Trigonal NbWCo9Cu from first principles

This crystal was derived from TaWCo9Cu (R3m; itself made from TaCo3 by substitution) by replacing Ta by Nb.

How was it computed?
The geometry is from r2SCAN (our DFT code, 500 eV cutoff) under symmetry constraints. Single-point runs followed with MS0 (VASP). Values from PBEsol (our DFT code) and the machine-learned potential SevenNet-0 follow a separate relaxation.

Computing times, on virtual CPUs of a shared AMD EPYC server
Method | k-points | One run
r2SCAN (our DFT code) | 7×7×7 | 2.9 min on 2 CPUs
PBEsol (our DFT code) | 7×7×7 | 74 s on 4 CPUs
MS0 (VASP) | 7×7×7 | not given
r2SCAN (our DFT code, second run) | 7×7×7 | 2 min on 2 CPUs
HSE06 (our DFT code) | 7×7×7 | 3.3 min on 16 CPUs
SevenNet-0 | n/a | under 1 s on 1 CPU
PBEsol+DMFT (w2dynamics) | 8×8×8 | not given
One run is the wall time to compute the 12-atom cell from scratch, at fixed geometry with those k-points, plus any analysis of its bands, orbitals and charges, which differs between methods. DMFT's k-points and times are for primitive cells, which can have fewer atoms, and one run covers its bands and all the iterations of its loop.

r2SCAN tends to overstate a metal's moments. MS0 is the first meta-GGA “made simple”. The density of states is a broadened average over interpolated bands, and can be 20% or more from the value at the Fermi level itself. The spins were started parallel, and another order may lie lower.

What does the calculation predict?
Property | r2SCAN | PBEsol | SevenNet-0 | MS0
Formation energy (eV/atom) | 0.119 | 0.004 | 0.017 | n/a
Spin moment per atom (μB) | 0.81 | 0.69 | n/a | 0.82
Volume per atom (Å³) | 11.51 | 11.24 | 11.88 | n/a
Bulk modulus (GPa) | 229 | 251 | 203 | n/a
Density of states within 0.4 eV of E_F (states/eV per atom) | 0.75 | 1.08 | n/a | 0.58
Shear modulus (GPa) | 94 | 109 | 54 | n/a

It has no band gap in r2SCAN, and the states at the Fermi level are mainly Co d. Dynamical mean-field theory (PBEsol+DMFT in w2dynamics; U = 7.3 eV and J = 0.88 eV on Co d; U = 9.4 eV and J = 0.98 eV on Cu d; U = 3 eV and J = 0.48 eV on Nb d) describes the paramagnet at 600 K. Such results depend on U and J. The paramagnet is a Fermi liquid. It has a mass enhancement of 2.0 and unscreened d moments of up to 0.7 μB.

What is known of its stability?
At 0 K, PBEsol finds no imaginary vibration at the zone centre. In r2SCAN it is unstable against its elements.

Where are the atoms?
data_NbWCo9Cu
_symmetry_space_group_name_H-M 'R3m'
_symmetry_Int_Tables_number 160
_cell_length_a 5.075
_cell_length_b 5.075
_cell_length_c 18.581
_cell_angle_alpha 90
_cell_angle_beta 90
_cell_angle_gamma 120
loop_
_atom_site_label
_atom_site_fract_x
_atom_site_fract_y
_atom_site_fract_z
Co1 0.5027 0.0055 0.0012
Co2 0.0051 0.5026 0.2239
Co3 0.1689 0.3379 0.1081
Cu1 0 0 0.9985
Nb1 0 0 0.2178
W1 0 0 0.7842